Sn3Si6C (Cm)

Sn3Si6C was derived from Ge3Si6C (Cm; itself made from Si by substitution) by replacing Ge by Sn.

Method
We optimised the atoms and lattice with plane-wave r2SCAN in our DFT code, keeping the symmetry. We then ran the hybrid HISS+SOC (our DFT code) on the result. For comparison we relaxed it with the hybrid HSE06 (our DFT code) and PBEsol (our DFT code).

Computing times, on virtual CPUs of a shared AMD EPYC server
Method | k-points | One run
r2SCAN (our DFT code) | 8×8×8 | 2.9 min on 2 CPUs
PBEsol (our DFT code) | 8×8×8 | 3 min on 1 CPU
TPSS (VASP) | 8×8×8 | not given
TASK (VASP) | 8×8×8 | not given
HISS+SOC (our DFT code) | 5×5×5 | 6.3 min on 12 CPUs
HSE06 (our DFT code) | 8×8×8 | 1.7 min on 12 CPUs
One run is the wall time to compute the 10-atom cell from scratch, at fixed geometry with those k-points, plus any analysis of its bands, orbitals and charges, which differs between methods.

The formation energy's elemental references include diamond-cubic C. HISS is a doubly range-separated hybrid on PBE, with exact exchange only at middle range.

Structure
The crystal is monoclinic (Cm). Its primitive cell in POSCAR format:
Sn3Si6C
1.0
0 -3.9384 0
-3.2371 1.9692 -5.7309
6.4612 1.9692 -5.7183
C Si Sn
1 6 3
Direct
0.0072 0.2633 0.7512
0.5905 0.0294 0.1516
0.3984 0.6872 0.1095
0.8102 0.6582 0.9622
0.2045 0.8695 0.5395
0.3847 0.4269 0.3425
0.1901 0.0911 0.2892
0.5891 0.2983 0.88
0.8254 0.9453 0.7056
0.9998 0.4808 0.5188

Properties
Band gap (eV): r2SCAN gives 0.13, HSE06 gives 0.46, PBEsol gives 0.00, HISS+SOC gives 0.70
Formation energy (eV/atom): r2SCAN gives 0.279, HSE06 gives 0.298, PBEsol gives 0.278
Volume per atom (Å³): r2SCAN gives 21.87, HSE06 gives 21.74, PBEsol gives 21.67
Harmonic-mean electron mass (m_e): HSE06 gives 0.260
Harmonic-mean hole mass (m_e): HSE06 gives 0.19

Stability
At 0 K, r2SCAN finds no imaginary vibration at the zone centre. In r2SCAN it is unstable against its elements.